Mg8SnSiGe2 (I4/mmm)

This crystal was modelled from Cd4SiGe (P4/mmm; itself made from Mg4SiGe by substitution) by replacing 50% of the Si by Sn in an ordered pattern, then replacing Cd by Mg.

Method
The geometry is from LDA (420 eV cutoff) under symmetry constraints. Single-point runs followed with the hybrid HSE03. Values from the machine-learned potential PET-OMat-S and r2SCAN follow a separate relaxation.

Computing times, on virtual CPUs of a shared Intel Xeon (Granite Rapids) server
Method | k-points | One run
LDA | 5×5×5 | 66 s on 1 CPU
r2SCAN | 5×5×5 | 35 s on 1 CPU
HSE03 | 3×3×3 | 5.8 min on 1 CPU
PET-OMat-S | n/a | under 1 s on 1 CPU
One run is the wall time to compute the 12-atom cell from scratch, at fixed geometry with those k-points, plus any analysis of its bands, orbitals and charges, which differs between methods.

Structure
Tetragonal, I4/mmm (No. 139), with a = 6.381 Å, c = 12.733 Å
Sn 2b (0, 0, 1/2)
Si 2a (0, 0, 0)
Ge 4d (0, 1/2, 1/4)
Mg 16m (0.243, 0.243, 0.1272)

Properties
Band gap (eV): LDA gives 0.03, HSE03 gives 0.29, r2SCAN gives 0.36
Formation energy (eV/atom): LDA gives −0.251, PET-OMat-S gives −0.208, r2SCAN gives −0.280
Volume per atom (Å³): LDA gives 21.60, PET-OMat-S gives 22.88, r2SCAN gives 22.48
Bulk modulus (GPa): LDA gives 54, PET-OMat-S gives 45
Harmonic-mean electron mass (m_e): r2SCAN gives 0.193
Harmonic-mean hole mass (m_e): r2SCAN gives 0.20
Shear modulus (GPa): LDA gives 43, PET-OMat-S gives 35
Highest TO phonon at Γ (cm⁻¹): LDA gives 325, PET-OMat-S gives 306

The LDA gap is so narrow that the bands may be crossed or inverted.

Stability
At 0 K, LDA finds no imaginary vibration at the zone centre.